Monoclinic Cu3Ag3Sn2 from first principles

This crystal was modelled from Cu3Sn (Pmmn) by making a 2 + 2 superlattice of Cu and Ag (100) planes.

r2SCAN: meta-GGA DFT, gave the structure
HSE06: hybrid DFT, at the r2SCAN geometry
PBEsol: plane-wave DFT, relaxed for itself
PET-OMat-S: machine-learned potential, relaxed for itself

Computing times, on virtual CPUs of a shared AMD EPYC server
Method | k-points | One run
r2SCAN | 6×6×4 | 3.3 min on 2 CPUs
PBEsol | 6×6×4 | 2.1 min on 2 CPUs
HSE06 | 6×6×4 | 11 min on 16 CPUs
PET-OMat-S | n/a | under 1 s on 1 CPU
One run is the wall time to compute the 16-atom cell from scratch, at fixed geometry with those k-points, plus any analysis of its bands, orbitals and charges, which differs between methods.

HSE06 tends to make a metal's bands too wide and its moments too large, so a GGA is often nearer to measurement. The density of states is a broadened average over interpolated bands, and can be 20% or more from the value at the Fermi level itself. The k-mesh alone can make changes of about 3% in the density of states, so its trend here is hardly resolved.

data_Cu3Ag3Sn2
_symmetry_space_group_name_H-M 'P21/m'
_symmetry_Int_Tables_number 11
_cell_length_a 5.022
_cell_length_b 5.865
_cell_length_c 8.998
_cell_angle_alpha 90
_cell_angle_beta 90.16
_cell_angle_gamma 90
loop_
_atom_site_label
_atom_site_fract_x
_atom_site_fract_y
_atom_site_fract_z
Ag1 0.1731 0.25 0.634
Cu1 0.2314 0.25 0.1142
Ag2 0.332 0.502 0.368
Cu2 0.356 0.0205 0.8837
Sn1 0.8301 0.25 0.3443
Sn2 0.1537 0.75 0.0985

At 0 K, PET-OMat-S finds a vibration that is very soft or unstable. In r2SCAN it is unstable against its elements.

Property | r2SCAN | HSE06 | PBEsol | PET-OMat-S
Formation energy (eV/atom) | 0.072 | n/a | 0.006 | 0.022
Volume per atom (Å³) | 16.57 | n/a | 16.14 | 17.11
Bulk modulus (GPa) | n/a | n/a | n/a | 84
Density of states within 0.4 eV of E_F (states/eV per atom) | 0.27 | 0.23 | 0.28 | n/a

It has no band gap in r2SCAN. It has none in HSE06 either.